Relaxed structures: U4Re7Si6

One point defect at a time was put into U4Re7Si6: Si vacancy; U vacancy; Si interstitial. The perfect cell has 34 atoms. In each cell the atoms and the lattice relaxed.

U4Re7Si6 (Im-3m), relaxed in r2SCAN+D3(BJ):
{"group": "Im-3m", "cell": {"a": 8.181}, "sites": [["Re", "2a", 0, 0, 0], ["Re", "12d", 0, 0.25, 0.5], ["Si", "12e", 0, 0, 0.3104], ["U", "8c", 0.25, 0.25, 0.25]]}

A neutral Si vacancy in U4Re7Si6 (Im-3m), 34-atom cell, relaxed in r2SCAN:
{"group": "P4mm", "cell": {"a": 8.164, "c": 8.228}, "sites": [["Re", "1a", 0, 0, 0.0178], ["Re", "1b", 0.5, 0.5, 0.4963], ["Re", "2c", 0, 0.5, 0.2502], ["Re", "2c", 0, 0.5, 0.7502], ["Re", "4e", 0, 0.2473, 0.4986], ["Re", "4f", 0.2494, 0.5, 0.9973], ["Si", "1a", 0, 0, 0.3146], ["Si", "1b", 0.5, 0.5, 0.1858], ["Si", "1b", 0.5, 0.5, 0.8056], ["Si", "4e", 0, 0.3082, 0.0001], ["Si", "4f", 0.1888, 0.5, 0.5017], ["U", "4d", 0.2451, 0.2451, 0.7475], ["U", "4d", 0.2507, 0.2507, 0.2519]]}

A neutral Si vacancy in U4Re7Si6 (Im-3m), 34-atom cell, relaxed in PBEsol:
{"group": "P4mm", "cell": {"a": 8.123, "c": 8.157}, "sites": [["Re", "1a", 0, 0, 0.011], ["Re", "1b", 0.5, 0.5, 0.4963], ["Re", "2c", 0, 0.5, 0.251], ["Re", "2c", 0, 0.5, 0.7504], ["Re", "4e", 0, 0.2472, 0.4992], ["Re", "4f", 0.2495, 0.5, 0.9974], ["Si", "1a", 0, 0, 0.3108], ["Si", "1b", 0.5, 0.5, 0.1877], ["Si", "1b", 0.5, 0.5, 0.8038], ["Si", "4e", 0, 0.3071, 0.0005], ["Si", "4f", 0.1911, 0.5, 0.5022], ["U", "4d", 0.2444, 0.2444, 0.7479], ["U", "4d", 0.2509, 0.2509, 0.252]]}

A neutral Si vacancy in U4Re7Si6 (Im-3m), 34-atom cell, relaxed in r2SCAN+D3(BJ):
{"group": "P4mm", "cell": {"a": 8.132, "c": 8.19}, "sites": [["Re", "1a", 0, 0, 0.0158], ["Re", "1b", 0.5, 0.5, 0.4959], ["Re", "2c", 0, 0.5, 0.2505], ["Re", "2c", 0, 0.5, 0.7503], ["Re", "4e", 0, 0.2471, 0.4988], ["Re", "4f", 0.2494, 0.5, 0.9972], ["Si", "1a", 0, 0, 0.3133], ["Si", "1b", 0.5, 0.5, 0.1861], ["Si", "1b", 0.5, 0.5, 0.8048], ["Si", "4e", 0, 0.3079, 0.0003], ["Si", "4f", 0.1894, 0.5, 0.502], ["U", "4d", 0.2445, 0.2445, 0.7477], ["U", "4d", 0.2509, 0.2509, 0.2519]]}

A neutral U vacancy in U4Re7Si6 (Im-3m), 34-atom cell, relaxed in r2SCAN:
{"group": "R-3m", "cell": {"a": 11.487, "c": 14.274}, "sites": [["Re", "6c", 0, 0, 0.2605], ["Re", "18f", 0, 0.2404, 0], ["Re", "18g", 0, 0.2528, 0.5], ["Si", "18h", 0.097, 0.194, 0.1455], ["Si", "18h", 0.1058, 0.2116, 0.644], ["U", "3b", 0, 0, 0.5], ["U", "9d", 0, 0.5, 0.5], ["U", "9e", 0, 0.5, 0]]}

A neutral U vacancy in U4Re7Si6 (Im-3m), 34-atom cell, relaxed in PBEsol:
{"group": "R-3m", "cell": {"a": 11.425, "c": 14.179}, "sites": [["Re", "6c", 0, 0, 0.2613], ["Re", "18f", 0, 0.2394, 0], ["Re", "18g", 0, 0.2534, 0.5], ["Si", "18h", 0.0959, 0.1917, 0.1462], ["Si", "18h", 0.1056, 0.2112, 0.6445], ["U", "3b", 0, 0, 0.5], ["U", "9d", 0, 0.5, 0.5], ["U", "9e", 0, 0.5, 0]]}

A neutral U vacancy in U4Re7Si6 (Im-3m), 34-atom cell, relaxed in r2SCAN+D3(BJ):
{"group": "R-3m", "cell": {"a": 11.44, "c": 14.213}, "sites": [["Re", "6c", 0, 0, 0.2607], ["Re", "18f", 0, 0.2401, 0], ["Re", "18g", 0, 0.253, 0.5], ["Si", "18h", 0.0965, 0.1931, 0.1456], ["Si", "18h", 0.1058, 0.2115, 0.6441], ["U", "3b", 0, 0, 0.5], ["U", "9d", 0, 0.5, 0.5], ["U", "9e", 0, 0.5, 0]]}

A neutral Si interstitial in U4Re7Si6 (Im-3m), 34-atom cell, relaxed in r2SCAN:
{"group": "Amm2", "cell": {"a": 8.407, "b": 11.837, "c": 11.508}, "sites": [["Re", "2a", 0, 0, 0.9951], ["Re", "2b", 0.5, 0, 0.5089], ["Re", "4d", 0, 0.1178, 0.3753], ["Re", "4d", 0, 0.1268, 0.6244], ["Re", "4e", 0.5, 0.1203, 0.124], ["Re", "4e", 0.5, 0.1301, 0.8761], ["Re", "8f", 0.2529, 0.246, 0.2487], ["Si", "2a", 0, 0, 0.7887], ["Si", "4c", 0.1892, 0, 0.5028], ["Si", "4c", 0.3105, 0, 0.9965], ["Si", "4d", 0, 0.1559, 0.1545], ["Si", "4d", 0, 0.1814, 0.8428], ["Si", "4e", 0.5, 0.1524, 0.3455], ["Si", "4e", 0.5, 0.17, 0.6533], ["U", "4c", 0.2498, 0, 0.2487], ["U", "4c", 0.2944, 0, 0.7392], ["U", "8f", 0.2509, 0.2494, 0.5]]}

A neutral Si interstitial in U4Re7Si6 (Im-3m), 34-atom cell, relaxed in PBEsol:
{"group": "Amm2", "cell": {"a": 8.355, "b": 11.771, "c": 11.431}, "sites": [["Re", "2a", 0, 0, 0.9937], ["Re", "2b", 0.5, 0, 0.5092], ["Re", "4d", 0, 0.1176, 0.375], ["Re", "4d", 0, 0.1277, 0.6238], ["Re", "4e", 0.5, 0.1202, 0.1242], ["Re", "4e", 0.5, 0.1304, 0.8761], ["Re", "8f", 0.2528, 0.2462, 0.2486], ["Si", "2a", 0, 0, 0.7865], ["Si", "4c", 0.1912, 0, 0.503], ["Si", "4c", 0.3084, 0, 0.9968], ["Si", "4d", 0, 0.1544, 0.153], ["Si", "4d", 0, 0.1804, 0.8455], ["Si", "4e", 0.5, 0.1511, 0.3468], ["Si", "4e", 0.5, 0.1692, 0.6517], ["U", "4c", 0.2499, 0, 0.2489], ["U", "4c", 0.2955, 0, 0.74], ["U", "8f", 0.2514, 0.2495, 0.5]]}

A neutral Si interstitial in U4Re7Si6 (Im-3m), 34-atom cell, relaxed in r2SCAN+D3(BJ):
{"group": "Amm2", "cell": {"a": 8.37, "b": 11.785, "c": 11.46}, "sites": [["Re", "2a", 0, 0, 0.9951], ["Re", "2b", 0.5, 0, 0.5085], ["Re", "4d", 0, 0.1178, 0.3752], ["Re", "4d", 0, 0.1269, 0.6243], ["Re", "4e", 0.5, 0.1203, 0.124], ["Re", "4e", 0.5, 0.1301, 0.8761], ["Re", "8f", 0.2528, 0.2461, 0.2487], ["Si", "2a", 0, 0, 0.7885], ["Si", "4c", 0.1898, 0, 0.5027], ["Si", "4c", 0.3099, 0, 0.9966], ["Si", "4d", 0, 0.1556, 0.1542], ["Si", "4d", 0, 0.1809, 0.8435], ["Si", "4e", 0.5, 0.1521, 0.3458], ["Si", "4e", 0.5, 0.1696, 0.6528], ["U", "4c", 0.2499, 0, 0.2487], ["U", "4c", 0.2943, 0, 0.7394], ["U", "8f", 0.251, 0.2494, 0.5]]}
